Relaxed structures: Rb2VF4

One point defect at a time was put into Rb2VF4: F vacancy (next to 2 V); F vacancy (next to 1 V); Rb vacancy. The perfect cell has 28 atoms. Its lattice was held, and the atoms relaxed.

Rb2VF4 (I4/mmm), spin-polarized, relaxed in r2SCAN:
{"group": "I4/mmm", "cell": {"a": 4.158, "c": 13.832}, "sites": [["F", "4c", 0, 0.5, 0], ["F", "4e", 0, 0, 0.1506], ["Rb", "4e", 0, 0, 0.3532], ["V", "2a", 0, 0, 0]]}

Rb2VF4 (I4/mmm), spin-polarized, relaxed in PBEsol:
{"group": "I4/mmm", "cell": {"a": 4.128, "c": 13.744}, "sites": [["F", "4c", 0, 0.5, 0], ["F", "4e", 0, 0, 0.1505], ["Rb", "4e", 0, 0, 0.3538], ["V", "2a", 0, 0, 0]]}

Rb2VF4 (I4/mmm), spin-polarized, relaxed in r2SCAN+rVV10:
{"group": "I4/mmm", "cell": {"a": 4.133, "c": 13.721}, "sites": [["F", "4c", 0, 0.5, 0], ["F", "4e", 0, 0, 0.1514], ["Rb", "4e", 0, 0, 0.3529], ["V", "2a", 0, 0, 0]]}

A neutral F vacancy (next to 2 V) in Rb2VF4 (I4/mmm), 28-atom cell, spin-polarized, relaxed in r2SCAN:
27
Lattice="-2.0792 2.0792 -6.9162 8.3167 0 0 0 -8.3167 0" pbc="T T T"
F 6.237 -0.002 -6.915
V 2.081 2.044 -6.91
F 0.005 2.061 -6.913
F 4.154 2.06 -6.911
V 6.236 2.076 -6.911
Rb 0.017 -4.156 -4.905
Rb 4.141 -4.148 -4.9
Rb -0.039 -0.002 -4.855
F 2.082 -6.272 -4.837
F 6.235 -6.235 -4.828
F 2.076 -2.058 -4.838
F 6.241 -2.086 -4.84
Rb 4.198 -0.011 -4.85
F 0.003 -4.166 -2.09
F 4.156 -4.139 -2.093
Rb 2.04 -2.084 -2.063
Rb 6.277 -2.094 -2.059
F -0.003 0.003 -2.074
F 4.162 -0.035 -2.065
Rb 2.096 -6.233 -2.018
Rb 6.22 -6.224 -2.014
F 4.157 -6.251 -0.001
F 0.001 -6.241 -0.001
V 0.001 -4.16 -0.005
F 2.076 -4.152 -0.005
F 6.241 -4.152 -0.003
V 4.157 -4.035 -0.006

A neutral F vacancy (next to 2 V) in Rb2VF4 (I4/mmm), 28-atom cell, spin-polarized, relaxed in PBEsol:
27
Lattice="-2.0643 2.0643 -6.8718 8.2569 -0.0002 0 0.0002 -8.2569 0" pbc="T T T"
F 0.003 2.043 -6.866
V 2.066 2.021 -6.864
F 4.125 2.039 -6.865
V 6.192 2.061 -6.865
Rb 0.017 -4.128 -4.881
Rb 4.11 -4.12 -4.878
F 2.069 -6.237 -4.806
F 6.189 -6.187 -4.799
F 6.194 -2.072 -4.814
F 2.063 -2.035 -4.819
Rb -0.034 -0.001 -4.832
Rb 4.164 -0.011 -4.829
F 0.004 -4.135 -2.074
F 4.125 -4.1 -2.071
F -0.002 0.006 -2.056
Rb 2.082 -6.192 -1.995
Rb 6.175 -6.184 -1.993
Rb 2.031 -2.064 -2.041
Rb 6.227 -2.075 -2.038
F 4.131 -0.042 -2.049
F 0 -6.194 0
F 4.126 -6.223 -0.003
V 0.001 -4.127 -0.007
F 2.065 -4.111 -0.005
F 6.192 -4.112 -0.005
V 4.127 -4.001 -0.007
F 0 -2.066 0.001

A neutral F vacancy (next to 2 V) in Rb2VF4 (I4/mmm), 28-atom cell, spin-polarized, relaxed in r2SCAN+rVV10:
27
Lattice="-2.0664 2.0664 -6.8606 8.2654 -0.0001 0 0.0001 -8.2654 0" pbc="T T T"
F 6.198 -0.002 -6.86
F 0.004 2.048 -6.857
V 2.068 2.022 -6.854
F 4.128 2.047 -6.855
V 6.198 2.064 -6.854
Rb 0.018 -4.131 -4.863
Rb 4.115 -4.123 -4.858
F 2.069 -6.234 -4.785
F 6.197 -6.194 -4.777
F 6.202 -2.075 -4.791
F 2.063 -2.043 -4.79
Rb -0.04 -0.002 -4.812
Rb 4.174 -0.011 -4.807
F 0.003 -4.142 -2.086
F 4.13 -4.112 -2.088
Rb 2.026 -2.071 -2.051
F -0.003 0.005 -2.067
F 4.136 -0.036 -2.058
Rb 2.085 -6.196 -2.005
Rb 6.181 -6.187 -2.001
Rb 6.24 -2.081 -2.046
F 0.001 -6.203 -0.001
F 4.132 -6.209 -0.001
V 0.001 -4.135 -0.006
F 2.064 -4.127 -0.006
F 6.201 -4.127 -0.003
V 4.132 -4.002 -0.007

A neutral F vacancy (next to 1 V) in Rb2VF4 (I4/mmm), 28-atom cell, spin-polarized, relaxed in r2SCAN:
27
Lattice="-2.0792 2.0792 -6.9162 8.3167 0 0 0 -8.3167 0" pbc="T T T"
F -2.077 -4.154 -6.915
F 4.154 2.077 -6.915
V 6.239 -6.239 -6.826
Rb 0.046 -4.113 -4.893
Rb 4.112 -4.112 -4.886
Rb 0.046 -0.046 -4.881
Rb 4.113 -0.046 -4.893
F 2.077 -6.24 -4.84
F 2.078 -2.078 -4.85
F 6.24 -2.077 -4.84
F 0.002 -4.157 -2.089
F 4.156 -4.156 -2.098
F 0.001 -0.001 -2.057
F 4.157 -0.002 -2.089
Rb 2.065 -6.252 -2.035
Rb 6.253 -6.253 -1.986
Rb 2.064 -2.064 -2.019
Rb 6.252 -2.065 -2.035
F 4.158 -6.236 -0.013
V 0.001 -4.157 -0.005
F 2.081 -4.157 -0.015
V 4.157 -4.157 -0.025
F 6.236 -4.158 -0.013
F 0.001 -2.083 -0.002
F 4.157 -2.081 -0.015
F 2.083 -0.001 -0.002
V 4.157 -0.001 -0.005

A neutral F vacancy (next to 1 V) in Rb2VF4 (I4/mmm), 28-atom cell, spin-polarized, relaxed in PBEsol:
27
Lattice="-2.0643 2.0643 -6.8718 8.2569 -0.0002 0 0.0002 -8.2569 0" pbc="T T T"
F 0.004 -6.192 -6.868
F 4.125 -6.195 -6.863
F 6.195 -4.125 -6.863
F 6.192 -0.004 -6.868
V 6.194 -6.194 -6.793
Rb 0.043 -4.085 -4.867
Rb 4.085 -4.085 -4.859
Rb 0.043 -0.043 -4.862
Rb 4.085 -0.043 -4.867
F 2.063 -6.194 -4.812
F 2.063 -2.063 -4.818
F 6.194 -2.063 -4.812
F 0 -4.128 -2.073
F 4.129 -4.129 -2.081
F 0 0 -2.069
F 4.128 0 -2.073
Rb 2.049 -6.208 -2.017
Rb 6.209 -6.209 -1.967
Rb 2.049 -2.049 -1.998
Rb 6.208 -2.049 -2.017
F 4.128 -6.192 -0.011
V 0.001 -4.127 -0.004
F 2.066 -4.128 -0.016
V 4.128 -4.128 -0.022
F 6.192 -4.128 -0.011
F 4.128 -2.066 -0.016
V 4.127 -0.001 -0.004

A neutral F vacancy (next to 1 V) in Rb2VF4 (I4/mmm), 28-atom cell, spin-polarized, relaxed in r2SCAN+rVV10:
27
Lattice="-2.0664 2.0664 -6.8606 8.2654 -0.0001 0 0.0001 -8.2654 0" pbc="T T T"
F -2.065 -4.129 -6.859
F -2.065 -0.004 -6.859
F 0.004 2.065 -6.859
F 4.129 2.065 -6.859
V 6.2 -6.2 -6.759
Rb 0.047 -4.085 -4.85
Rb 4.085 -0.047 -4.85
F 2.064 -6.201 -4.79
Rb 4.085 -4.085 -4.846
F 2.065 -2.065 -4.8
F 6.201 -2.064 -4.79
Rb 0.048 -0.048 -4.835
F 0.002 -4.131 -2.084
F 4.13 -4.13 -2.094
F 4.131 -0.002 -2.084
Rb 2.052 -6.214 -2.022
Rb 6.215 -6.215 -1.984
Rb 2.051 -2.051 -2.007
Rb 6.214 -2.052 -2.022
F 0.002 -0.002 -2.041
F 4.132 -6.197 -0.016
V 0.001 -4.131 -0.005
F 2.068 -4.131 -0.015
V 4.132 -4.132 -0.026
F 6.197 -4.132 -0.016
F 4.131 -2.068 -0.015
V 4.131 -0.001 -0.005

A neutral Rb vacancy in Rb2VF4 (I4/mmm), 28-atom cell, spin-polarized, relaxed in r2SCAN:
27
Lattice="-2.0792 2.0792 -6.9162 8.3167 0 0 0 -8.3167 0" pbc="T T T"
F -0.009 -6.234 -6.914
F 2.029 -4.159 -6.885
F -0.002 -2.08 -6.872
F 4.159 -2.029 -6.885
F 2.08 0.002 -6.872
F 6.234 0.009 -6.914
F 6.223 -6.223 -4.997
F 2.091 -6.225 -4.893
Rb 4.194 -4.194 -4.881
F 2.091 -2.091 -4.883
F 6.225 -2.091 -4.893
Rb -0.048 -4.204 -4.813
Rb -0.047 0.047 -4.825
Rb 4.204 0.048 -4.813
Rb 2.103 -6.224 -2.05
Rb 2.09 -2.09 -2.059
Rb 6.224 -2.103 -2.05
F 0.102 -0.102 -2.068
F 0.102 -4.063 -2.033
F 4.066 -4.066 -2.014
F 4.063 -0.102 -2.033
V -0.014 0.014 -0.071
V 4.168 -8.306 -0.024
F 0.045 -6.242 -0.018
V 4.169 -4.169 0
V 8.306 -4.168 -0.024
F 6.242 -0.045 -0.018

A neutral Rb vacancy in Rb2VF4 (I4/mmm), 28-atom cell, spin-polarized, relaxed in PBEsol:
27
Lattice="-2.0643 2.0643 -6.8718 8.2569 -0.0002 0 0.0002 -8.2569 0" pbc="T T T"
F -0.005 -6.189 -6.868
F 6.189 0.005 -6.868
F 2.021 -4.129 -6.846
F -0.002 -2.065 -6.825
F 4.129 -2.021 -6.846
F 2.065 0.002 -6.825
F 6.176 -6.176 -4.962
F 2.078 -6.177 -4.859
Rb 4.164 -4.164 -4.863
F 2.079 -2.079 -4.85
F 6.177 -2.078 -4.859
Rb -0.051 -4.176 -4.789
Rb -0.049 0.049 -4.799
Rb 4.176 0.051 -4.789
F 0.103 -0.103 -2.063
Rb 2.088 -6.179 -2.024
F 0.1 -4.035 -2.018
F 4.036 -4.036 -2
Rb 2.076 -2.076 -2.038
Rb 6.179 -2.088 -2.024
F 4.035 -0.1 -2.018
V -0.014 0.014 -0.072
V 4.138 -8.246 -0.023
F 0.038 -6.194 -0.025
V 4.139 -4.139 0.001
V 8.246 -4.138 -0.023
F 6.194 -0.038 -0.025

A neutral Rb vacancy in Rb2VF4 (I4/mmm), 28-atom cell, spin-polarized, relaxed in r2SCAN+rVV10:
27
Lattice="-2.0664 2.0664 -6.8606 8.2654 -0.0001 0 0.0001 -8.2654 0" pbc="T T T"
F -0.008 -6.196 -6.859
F 6.196 0.008 -6.859
F 2.019 -4.133 -6.83
F -0.002 -2.066 -6.819
F 4.133 -2.019 -6.83
F 2.066 0.002 -6.819
F 6.186 -6.186 -4.936
F 2.077 -6.188 -4.841
Rb -0.047 -4.177 -4.773
Rb 4.168 -4.168 -4.833
F 2.077 -2.077 -4.832
F 6.188 -2.077 -4.841
Rb -0.045 0.045 -4.785
Rb 4.177 0.047 -4.773
F 0.099 -0.099 -2.062
Rb 2.087 -6.187 -2.04
F 0.098 -4.041 -2.03
F 4.043 -4.043 -2.014
Rb 2.077 -2.077 -2.046
Rb 6.187 -2.087 -2.04
F 4.041 -0.098 -2.03
V -0.014 0.014 -0.066
V 4.142 -8.254 -0.024
F 0.042 -6.203 -0.017
V 4.143 -4.143 -0.003
V 8.254 -4.142 -0.024
F 6.203 -0.042 -0.017
